Relaxed structures: Sr3MgIn

In Sr3MgIn, one In atom in 6 was replaced by Si, Cd or Sn. All runs used one cell of 30 atoms, in which the atoms and the lattice relaxed.

Sr3MgIn (C2/c), relaxed in PBEsol (our DFT code):
{"group": "C2/c", "cell": {"a": 5.777, "b": 22.066, "c": 5.771, "beta": 90.4}, "sites": [["In", "4e", 0, 0.1593, 0.75], ["Mg", "4e", 0, 0.3393, 0.75], ["Sr", "4e", 0, 0.0712, 0.25], ["Sr", "4e", 0, 0.2497, 0.25], ["Sr", "4e", 0, 0.4284, 0.25]]}

Sr3MgIn (C2/c), relaxed in r2SCAN (our DFT code):
{"group": "C2/c", "cell": {"a": 5.847, "b": 22.701, "c": 5.846, "beta": 90.1}, "sites": [["In", "4e", 0, 0.1604, 0.75], ["Mg", "4e", 0, 0.3389, 0.75], ["Sr", "4e", 0, 0.0729, 0.25], ["Sr", "4e", 0, 0.2498, 0.25], ["Sr", "4e", 0, 0.4271, 0.25]]}

Sr3MgIn (C2/c), relaxed in TM (VASP):
{"group": "C2/c", "cell": {"a": 5.783, "b": 22.268, "c": 5.782, "beta": 90.12}, "sites": [["In", "4e", 0, 0.1602, 0.75], ["Mg", "4e", 0, 0.3389, 0.75], ["Sr", "4e", 0, 0.0712, 0.25], ["Sr", "4e", 0, 0.2497, 0.25], ["Sr", "4e", 0, 0.4283, 0.25]]}

Sr3MgIn (C2/c), relaxed in rMS-RPBEl (VASP):
{"group": "C2/c", "cell": {"a": 5.929, "b": 23.014, "c": 5.928, "beta": 90.13}, "sites": [["In", "4e", 0, 0.1603, 0.25], ["Mg", "4e", 0, 0.3398, 0.25], ["Sr", "4e", 0, 0.0726, 0.75], ["Sr", "4e", 0, 0.25, 0.75], ["Sr", "4e", 0, 0.4279, 0.75]]}

Sr3MgIn (C2/c), relaxed in HSE06 (our DFT code):
{"group": "C2/c", "cell": {"a": 5.883, "b": 22.573, "c": 5.881, "beta": 90.24}, "sites": [["In", "4e", 0, 0.1599, 0.75], ["Mg", "4e", 0, 0.3395, 0.75], ["Sr", "4e", 0, 0.0724, 0.25], ["Sr", "4e", 0, 0.2498, 0.25], ["Sr", "4e", 0, 0.4277, 0.25]]}

Si substituting for In in Sr3MgIn (C2/c), 1 in 6, relaxed in PBEsol (our DFT code):
30
Lattice="5.7409 0 -5.7381 2.8492 -11.042 5.7169 -2.8492 -11.042 -5.7169" pbc="T T T"
Sr 2.885 -12.673 -9.926
Si 2.881 -14.553 -7.162
Sr 0.109 -12.689 -7.159
Sr 2.881 -9.404 -7.162
Sr 2.881 -5.544 -7.162
Sr 2.876 -16.509 -4.403
Sr 2.877 -12.673 -4.398
Mg 2.824 -3.558 -4.354
In 5.715 -18.539 -4.342
Mg 0.011 -14.602 -4.293
Mg 5.787 -14.6 -4.253
Sr 5.73 -9.469 -4.326
Sr 0.011 -9.436 -4.293
In 2.896 -7.497 -4.266
Sr 0.011 -5.526 -4.293
Sr 5.735 -5.467 -4.204
Mg 2.8 -18.456 -1.49
Sr -0.106 -16.523 -1.431
In 2.857 -14.574 -1.449
Sr -0.087 -12.689 -1.427
Sr 5.73 -12.606 -1.445
Sr 2.847 -9.497 -1.445
Mg 5.73 -7.616 -1.445
Mg 0.071 -7.414 -1.379
Sr 2.976 -5.481 -1.438
In 0.013 -3.532 -1.42
Sr 2.86 -12.608 1.424
Sr 5.73 -9.469 1.436
In 2.86 -7.516 1.424
Sr 2.873 -9.497 4.292

Si substituting for In in Sr3MgIn (C2/c), 1 in 6, relaxed in r2SCAN (our DFT code):
30
Lattice="5.7986 0 -5.7991 2.8924 -11.3672 5.7921 -2.8924 -11.3672 -5.7921" pbc="T T T"
Sr 2.901 -13.091 -10.044
Si 2.903 -15.002 -7.245
Sr 0.095 -13.094 -7.247
Sr 2.903 -9.639 -7.245
Sr 2.903 -5.707 -7.245
In 5.775 -19.056 -4.387
Sr 2.903 -16.998 -4.449
Sr 2.905 -13.091 -4.446
Sr 5.788 -9.719 -4.372
Mg 2.834 -3.675 -4.416
Mg 0.003 -15.044 -4.346
Mg 5.864 -15.042 -4.283
Sr 0.003 -9.689 -4.346
In 2.923 -7.689 -4.312
Sr 0.003 -5.7 -4.346
Sr 5.795 -5.631 -4.249
Mg 2.826 -18.988 -1.505
In 2.895 -15.033 -1.453
Sr 5.795 -12.998 -1.453
Sr 2.877 -9.734 -1.457
Mg 5.795 -7.844 -1.453
Sr -0.109 -17.001 -1.45
Sr -0.088 -13.094 -1.445
Mg 0.073 -7.621 -1.395
Sr 3.008 -5.634 -1.45
In 0.004 -3.666 -1.447
Sr 2.896 -13.011 1.446
In 2.896 -7.705 1.446
Sr 5.803 -9.719 1.466
Sr 2.914 -9.734 4.35

Si substituting for In in Sr3MgIn (C2/c), 1 in 6, relaxed in HSE06 (our DFT code):
30
Lattice="5.8317 0 -5.8322 2.9038 -11.3126 5.8201 -2.9038 -11.3126 -5.8201" pbc="T T T"
Sr 2.919 -13.016 -10.098
Si 2.922 -14.907 -7.284
Sr 0.101 -13.021 -7.284
Sr 2.922 -9.604 -7.284
Sr 2.922 -5.675 -7.284
Sr 2.924 -16.915 -4.479
Sr 2.925 -13.016 -4.471
In 5.802 -18.976 -4.406
Mg 0.006 -14.968 -4.368
Sr 0.006 -9.65 -4.368
Sr 5.822 -9.683 -4.396
Sr 0.006 -5.675 -4.368
Mg 2.84 -3.647 -4.439
Mg 5.907 -14.959 -4.309
In 2.946 -7.663 -4.343
Sr 5.824 -5.602 -4.269
Mg 2.847 -18.903 -1.522
Sr -0.112 -16.927 -1.454
In 2.905 -14.95 -1.456
Sr -0.089 -13.021 -1.452
Sr 5.826 -12.923 -1.464
Sr 2.89 -9.699 -1.469
Mg 5.826 -7.83 -1.464
Sr 3.028 -5.614 -1.462
In 0.01 -3.638 -1.46
Mg 0.069 -7.591 -1.394
Sr 2.91 -12.933 1.452
Sr 5.829 -9.683 1.468
In 2.91 -7.677 1.452
Sr 2.93 -9.699 4.373

Cd substituting for In in Sr3MgIn (C2/c), 1 in 6, relaxed in PBEsol (our DFT code):
30
Lattice="5.7988 0 -5.7955 2.8616 -11.0503 5.7577 -2.8616 -11.0503 -5.7577" pbc="T T T"
Sr 2.926 -12.624 -10.121
Cd 2.918 -14.552 -7.225
Sr 0.023 -12.632 -7.218
Sr 2.918 -9.475 -7.225
Sr 2.918 -5.533 -7.225
In 5.797 -18.576 -4.354
Sr 5.787 -9.472 -4.363
Mg 2.89 -3.548 -4.354
Sr 2.917 -16.568 -4.344
Mg 0.019 -14.599 -4.328
Mg 5.809 -14.598 -4.339
Sr 2.91 -12.624 -4.33
Sr 0.019 -9.478 -4.328
In 2.901 -7.525 -4.34
Sr 5.782 -5.518 -4.349
Sr 5.78 -12.624 -1.468
Sr 2.889 -9.477 -1.458
Mg 5.78 -7.539 -1.468
Sr 2.901 -5.528 -1.462
In -0.003 -3.524 -1.454
Mg 2.89 -18.543 -1.45
Sr -0.001 -16.578 -1.436
In 2.903 -14.575 -1.444
Sr 0.015 -12.632 -1.438
Mg 0.009 -7.492 -1.448
Sr 2.88 -16.572 1.43
Sr 2.88 -12.615 1.43
Sr 5.773 -9.472 1.427
In 2.88 -7.539 1.43
Sr 2.872 -9.477 4.318

Cd substituting for In in Sr3MgIn (C2/c), 1 in 6, relaxed in r2SCAN (our DFT code):
30
Lattice="5.8676 0 -5.8674 2.906 -11.3513 5.8395 -2.906 -11.3513 -5.8395" pbc="T T T"
Sr 2.954 -13.003 -10.254
Cd 2.948 -14.972 -7.32
Sr 0.014 -13.003 -7.316
Sr 2.948 -9.706 -7.32
Sr 2.948 -5.683 -7.32
In 5.866 -19.06 -4.401
Sr 2.946 -17.022 -4.397
Mg 0.014 -15.005 -4.387
Mg 5.874 -15.003 -4.392
Sr 2.941 -13.003 -4.387
Sr 0.014 -9.706 -4.387
Sr 5.858 -9.701 -4.414
In 2.935 -7.709 -4.4
Sr 0.014 -5.675 -4.387
Sr 5.856 -5.671 -4.404
Mg 2.928 -3.652 -4.409
Mg 2.931 -19.046 -1.468
Sr 0.002 -17.028 -1.456
In 2.945 -14.992 -1.458
Sr 0.013 -13.003 -1.457
Sr 5.854 -12.992 -1.481
Sr 2.925 -9.697 -1.474
Mg 0.002 -7.695 -1.466
Mg 5.854 -7.729 -1.481
Sr 2.931 -5.677 -1.478
In -0.011 -3.641 -1.475
Sr 2.92 -12.996 1.453
Sr 5.85 -9.701 1.452
In 2.92 -7.719 1.453
Sr 2.915 -9.697 4.38

Cd substituting for In in Sr3MgIn (C2/c), 1 in 6, relaxed in HSE06 (our DFT code):
30
Lattice="5.9146 0 -5.9134 2.9113 -11.3149 5.8675 -2.9113 -11.3149 -5.8675" pbc="T T T"
Sr 2.991 -12.942 -10.326
Cd 2.98 -14.911 -7.369
Sr 0.023 -12.943 -7.36
Sr 2.98 -9.691 -7.369
Sr 2.98 -5.667 -7.369
Sr 5.902 -9.681 -4.45
In 5.91 -19.011 -4.437
Sr 2.976 -16.971 -4.423
Mg 0.023 -14.947 -4.412
Mg 5.921 -14.943 -4.429
Sr 2.969 -12.942 -4.411
Sr 0.023 -9.687 -4.412
In 2.962 -7.696 -4.433
Sr 0.023 -5.656 -4.412
Sr 5.896 -5.656 -4.448
Mg 2.951 -3.628 -4.442
Mg 2.956 -19.001 -1.48
Sr 0.012 -16.981 -1.461
In 2.969 -14.931 -1.467
Sr 0.023 -12.943 -1.464
Sr 5.892 -12.936 -1.501
Sr 2.947 -9.676 -1.488
Mg 0.002 -7.687 -1.476
Mg 5.892 -7.716 -1.501
Sr 2.946 -5.666 -1.496
In -0.012 -3.616 -1.489
Sr 5.881 -9.681 1.447
Sr 2.934 -12.939 1.455
In 2.934 -7.707 1.455
Sr 2.921 -9.676 4.399

Sn substituting for In in Sr3MgIn (C2/c), 1 in 6, relaxed in PBEsol (our DFT code):
30
Lattice="5.7704 0 -5.7674 2.8686 -11.0647 5.7507 -2.8686 -11.0647 -5.7507" pbc="T T T"
Sr 2.896 -12.649 -10.065
Sn 2.894 -14.608 -7.201
Sr 0.028 -12.661 -7.198
Sr 2.894 -9.47 -7.201
Sr 2.894 -5.549 -7.201
Mg 2.863 -3.559 -4.351
In 5.761 -18.597 -4.335
Sr 2.889 -16.588 -4.332
Mg 0.008 -14.625 -4.317
Mg 5.793 -14.623 -4.3
Sr 2.891 -12.649 -4.336
Sr 0.008 -9.47 -4.317
Sr 5.765 -9.473 -4.331
In 2.895 -7.533 -4.316
Sr 0.008 -5.531 -4.317
Sr 5.767 -5.523 -4.319
Mg 2.873 -18.567 -1.452
Sr 5.762 -12.64 -1.45
Mg 5.762 -7.533 -1.45
Sr -0.009 -16.603 -1.437
In 2.887 -14.589 -1.441
Sr -0.011 -12.661 -1.436
Sr 2.881 -9.487 -1.443
Mg 0.012 -7.502 -1.432
Sr 2.894 -5.539 -1.447
In -0.001 -3.524 -1.443
Sr 2.877 -12.633 1.434
Sr 5.759 -9.473 1.431
In 2.877 -7.532 1.434
Sr 2.873 -9.487 4.31

Sn substituting for In in Sr3MgIn (C2/c), 1 in 6, relaxed in r2SCAN (our DFT code):
30
Lattice="5.8286 0 -5.8292 2.9101 -11.3913 5.825 -2.9101 -11.3913 -5.825" pbc="T T T"
Sr 2.914 -13.067 -10.182
Sn 2.916 -15.059 -7.284
Sr 0.02 -13.067 -7.285
Sr 2.916 -9.702 -7.284
Sr 2.916 -5.708 -7.284
In 5.82 -19.114 -4.38
Sr 2.916 -17.08 -4.384
Mg 0.002 -15.068 -4.37
Sr 2.919 -13.067 -4.387
Sr 0.002 -9.721 -4.37
Sr 5.824 -9.725 -4.379
In 2.923 -7.722 -4.364
Sr 0.002 -5.703 -4.37
Sr 5.827 -5.688 -4.36
Mg 2.877 -3.676 -4.408
Mg 5.866 -15.067 -4.336
Mg 2.902 -19.098 -1.468
Sr -0.015 -17.086 -1.456
Sr -0.016 -13.067 -1.454
Sr 5.826 -13.037 -1.459
Sr 2.908 -9.728 -1.459
Mg 5.826 -7.768 -1.459
Sr 2.929 -5.695 -1.459
In -0.005 -3.658 -1.465
In 2.92 -15.049 -1.449
Mg 0.013 -7.707 -1.447
Sr 2.912 -13.041 1.455
Sr 5.829 -9.725 1.461
In 2.912 -7.726 1.455
Sr 2.916 -9.728 4.369

Sn substituting for In in Sr3MgIn (C2/c), 1 in 6, relaxed in rMS-RPBEl (VASP):
30
Lattice="5.9059 0 -5.9066 2.9578 -11.5416 5.9114 -2.9578 -11.5416 -5.9114" pbc="T T T"
Sr 2.944 -13.238 -10.33
Sn 2.951 -15.249 -7.386
Sr 0.012 -13.225 -7.388
Sr 2.951 -9.846 -7.386
Sr 2.951 -5.773 -7.386
Mg 2.907 -3.705 -4.462
In 5.911 -19.373 -4.415
Sr 2.956 -17.307 -4.441
Mg -0.002 -15.254 -4.432
Mg 5.952 -15.247 -4.398
Sr 2.957 -13.238 -4.441
Sr -0.002 -9.871 -4.432
Sr 5.902 -9.866 -4.435
In 2.948 -7.831 -4.445
Sr -0.002 -5.784 -4.432
Sr 5.903 -5.765 -4.419
Mg 2.953 -19.368 -1.485
Sr -0.014 -17.311 -1.475
Sr -0.017 -13.225 -1.477
Sr 5.908 -13.192 -1.474
Sr 2.946 -9.855 -1.481
Mg 5.908 -7.878 -1.474
Mg -0.001 -7.826 -1.469
Sr 2.967 -5.77 -1.478
In -0.01 -3.708 -1.504
In 2.962 -15.25 -1.45
Sr 2.955 -13.202 1.479
Sr 5.915 -9.866 1.486
In 2.955 -7.831 1.479
Sr 2.965 -9.855 4.44

Sn substituting for In in Sr3MgIn (C2/c), 1 in 6, relaxed in HSE06 (our DFT code):
30
Lattice="5.8677 0 -5.8682 2.9227 -11.3272 5.8571 -2.9227 -11.3272 -5.8571" pbc="T T T"
Sr 2.938 -12.98 -10.247
Sn 2.939 -14.953 -7.33
Sr 0.024 -12.983 -7.33
Sr 2.939 -9.661 -7.33
Sr 2.939 -5.68 -7.33
In 5.855 -19.02 -4.41
Sr 2.939 -16.981 -4.415
Mg 0.006 -14.975 -4.396
Mg 5.909 -14.971 -4.361
Sr 2.941 -12.98 -4.413
Sr 0.006 -9.675 -4.396
Sr 5.86 -9.681 -4.408
In 2.946 -7.693 -4.392
Sr 0.006 -5.671 -4.396
Sr 5.863 -5.654 -4.387
Mg 2.892 -3.644 -4.442
Mg 2.92 -19.002 -1.482
Sr -0.017 -16.992 -1.461
In 2.938 -14.954 -1.459
Sr -0.013 -12.983 -1.461
Sr 5.862 -12.95 -1.473
Sr 2.925 -9.687 -1.468
Mg 0.013 -7.674 -1.452
Mg 5.862 -7.743 -1.473
Sr 2.951 -5.665 -1.473
In -0.004 -3.626 -1.475
Sr 2.928 -12.954 1.461
Sr 5.864 -9.681 1.463
In 2.928 -7.692 1.461
Sr 2.931 -9.687 4.391
